Relaxed structures: Nb2AsP

A uniaxial stress strained Nb2AsP along [100]. Positive strain is tensile. Indices refer to the conventional cell of the ordered crystal (Cm). On the tetragonal axes of the simpler crystal in which P and As aren't told apart, [100] is of the type <101>. The atoms and the rest of the lattice relaxed, so that the only stress is the imposed one.

Nb2AsP (Cm), relaxed in r2SCAN (VASP):
{"group": "Cm", "cell": {"a": 12.092, "b": 3.386, "c": 10.218, "beta": 106.26}, "sites": [["As", "2a", 0.1664, 0.5, 0.3887], ["As", "2a", 0.1696, 0.5, 0.7255], ["As", "2a", 0.4167, 0.5, 0.3042], ["Nb", "2a", 0.0002, 0.5, 0.1585], ["Nb", "2a", 0.2461, 0, 0.2416], ["Nb", "2a", 0.2527, 0, 0.9232], ["Nb", "2a", 0.2553, 0, 0.5854], ["Nb", "2a", 0.4979, 0, 0.8354], ["Nb", "2a", 0.4979, 0, 0.5053], ["P", "2a", 0.1659, 0.5, 0.0529], ["P", "2a", 0.4171, 0.5, 0.9717], ["P", "2a", 0.4185, 0.5, 0.6423]]}

Nb2AsP (Cm), -1.5% uniaxial strain along [100], relaxed in r2SCAN (VASP):
{"group": "Cm", "cell": {"a": 11.91, "b": 3.399, "c": 10.251, "beta": 106.08}, "sites": [["As", "2a", 0.167, 0.5, 0.3884], ["As", "2a", 0.17, 0.5, 0.7255], ["As", "2a", 0.4174, 0.5, 0.3052], ["Nb", "2a", 0.2459, 0, 0.2405], ["Nb", "2a", 0.2521, 0, 0.9222], ["Nb", "2a", 0.2547, 0, 0.5844], ["Nb", "2a", 0.4974, 0, 0.8358], ["Nb", "2a", 0.4976, 0, 0.5055], ["Nb", "2a", 0.4997, 0, 0.1586], ["P", "2a", 0.1663, 0.5, 0.053], ["P", "2a", 0.4174, 0.5, 0.9725], ["P", "2a", 0.4188, 0.5, 0.6432]]}

Nb2AsP (Cm), -1.5% uniaxial strain along [100], relaxed in PBEsol (Quantum ESPRESSO):
{"group": "Cm", "cell": {"a": 11.76, "b": 3.382, "c": 10.21, "beta": 106.25}, "sites": [["As", "2a", 0.1673, 0.5, 0.3883], ["As", "2a", 0.1704, 0.5, 0.7259], ["As", "2a", 0.418, 0.5, 0.3054], ["Nb", "2a", 0.2454, 0, 0.24], ["Nb", "2a", 0.2518, 0, 0.9224], ["Nb", "2a", 0.2544, 0, 0.5843], ["Nb", "2a", 0.4969, 0, 0.8357], ["Nb", "2a", 0.4971, 0, 0.5055], ["Nb", "2a", 0.4993, 0, 0.1582], ["P", "2a", 0.1666, 0.5, 0.0529], ["P", "2a", 0.4177, 0.5, 0.9725], ["P", "2a", 0.4193, 0.5, 0.6437]]}

Nb2AsP (Cm), -3% uniaxial strain along [100], relaxed in r2SCAN (VASP):
{"group": "Cm", "cell": {"a": 11.729, "b": 3.412, "c": 10.285, "beta": 105.92}, "sites": [["As", "2a", 0.1675, 0.5, 0.3881], ["As", "2a", 0.1704, 0.5, 0.7256], ["As", "2a", 0.4181, 0.5, 0.3062], ["Nb", "2a", 0.2456, 0, 0.2393], ["Nb", "2a", 0.2515, 0, 0.9212], ["Nb", "2a", 0.2541, 0, 0.5834], ["Nb", "2a", 0.4969, 0, 0.8361], ["Nb", "2a", 0.4973, 0, 0.5057], ["Nb", "2a", 0.4992, 0, 0.1587], ["P", "2a", 0.1667, 0.5, 0.053], ["P", "2a", 0.4177, 0.5, 0.9734], ["P", "2a", 0.4191, 0.5, 0.6441]]}

Nb2AsP (Cm), -3% uniaxial strain along [100], relaxed in PBEsol (Quantum ESPRESSO):
{"group": "Cm", "cell": {"a": 11.581, "b": 3.394, "c": 10.248, "beta": 106.14}, "sites": [["As", "2a", 0.168, 0.5, 0.388], ["As", "2a", 0.171, 0.5, 0.7259], ["As", "2a", 0.4189, 0.5, 0.3064], ["Nb", "2a", 0.2451, 0, 0.2389], ["Nb", "2a", 0.2511, 0, 0.9215], ["Nb", "2a", 0.2537, 0, 0.5834], ["Nb", "2a", 0.4963, 0, 0.8359], ["Nb", "2a", 0.4967, 0, 0.5056], ["Nb", "2a", 0.4987, 0, 0.1582], ["P", "2a", 0.1671, 0.5, 0.0529], ["P", "2a", 0.418, 0.5, 0.9734], ["P", "2a", 0.4197, 0.5, 0.6446]]}

Nb2AsP (Cm), -4.5% uniaxial strain along [100], relaxed in r2SCAN (VASP):
{"group": "Cm", "cell": {"a": 11.547, "b": 3.425, "c": 10.323, "beta": 105.82}, "sites": [["As", "2a", 0.1682, 0.5, 0.3878], ["As", "2a", 0.1709, 0.5, 0.7256], ["As", "2a", 0.4188, 0.5, 0.3072], ["Nb", "2a", 0.2453, 0, 0.2382], ["Nb", "2a", 0.2509, 0, 0.9204], ["Nb", "2a", 0.2535, 0, 0.5826], ["Nb", "2a", 0.4964, 0, 0.8364], ["Nb", "2a", 0.4969, 0, 0.5058], ["Nb", "2a", 0.4986, 0, 0.1587], ["P", "2a", 0.1672, 0.5, 0.0529], ["P", "2a", 0.418, 0.5, 0.9742], ["P", "2a", 0.4195, 0.5, 0.6449]]}

Nb2AsP (Cm), -4.5% uniaxial strain along [100], relaxed in PBEsol (Quantum ESPRESSO):
{"group": "Cm", "cell": {"a": 11.402, "b": 3.407, "c": 10.286, "beta": 106.05}, "sites": [["As", "2a", 0.1687, 0.5, 0.3877], ["As", "2a", 0.1715, 0.5, 0.7259], ["As", "2a", 0.4197, 0.5, 0.3074], ["Nb", "2a", 0.2448, 0, 0.2379], ["Nb", "2a", 0.2503, 0, 0.9207], ["Nb", "2a", 0.2529, 0, 0.5827], ["Nb", "2a", 0.4957, 0, 0.8362], ["Nb", "2a", 0.4963, 0, 0.5057], ["Nb", "2a", 0.498, 0, 0.1582], ["P", "2a", 0.1677, 0.5, 0.0528], ["P", "2a", 0.4184, 0.5, 0.9743], ["P", "2a", 0.4202, 0.5, 0.6454]]}

Nb2AsP (Cm), -4.5% uniaxial strain along [100], other dimensions held, relaxed in r2SCAN (VASP):
{"group": "Cm", "cell": {"a": 11.548, "b": 3.386, "c": 10.183, "beta": 105.55}, "sites": [["As", "2a", 0.1679, 0.5, 0.3878], ["As", "2a", 0.1708, 0.5, 0.7253], ["As", "2a", 0.4184, 0.5, 0.3074], ["Nb", "2a", 0.2455, 0, 0.2384], ["Nb", "2a", 0.2512, 0, 0.9203], ["Nb", "2a", 0.2538, 0, 0.5824], ["Nb", "2a", 0.4966, 0, 0.8363], ["Nb", "2a", 0.4971, 0, 0.5058], ["Nb", "2a", 0.4988, 0, 0.159], ["P", "2a", 0.1669, 0.5, 0.0527], ["P", "2a", 0.4177, 0.5, 0.9742], ["P", "2a", 0.4194, 0.5, 0.6451]]}

Nb2AsP (Cm), -4.5% uniaxial strain along [100], other dimensions held, relaxed in PBEsol (Quantum ESPRESSO):
{"group": "Cm", "cell": {"a": 11.402, "b": 3.369, "c": 10.141, "beta": 105.7}, "sites": [["As", "2a", 0.1684, 0.5, 0.3876], ["As", "2a", 0.1713, 0.5, 0.7256], ["As", "2a", 0.4192, 0.5, 0.3078], ["Nb", "2a", 0.245, 0, 0.2379], ["Nb", "2a", 0.2507, 0, 0.9204], ["Nb", "2a", 0.2534, 0, 0.5823], ["Nb", "2a", 0.496, 0, 0.8361], ["Nb", "2a", 0.4966, 0, 0.5058], ["Nb", "2a", 0.4983, 0, 0.1586], ["P", "2a", 0.1673, 0.5, 0.0526], ["P", "2a", 0.4181, 0.5, 0.9744], ["P", "2a", 0.42, 0.5, 0.6457]]}
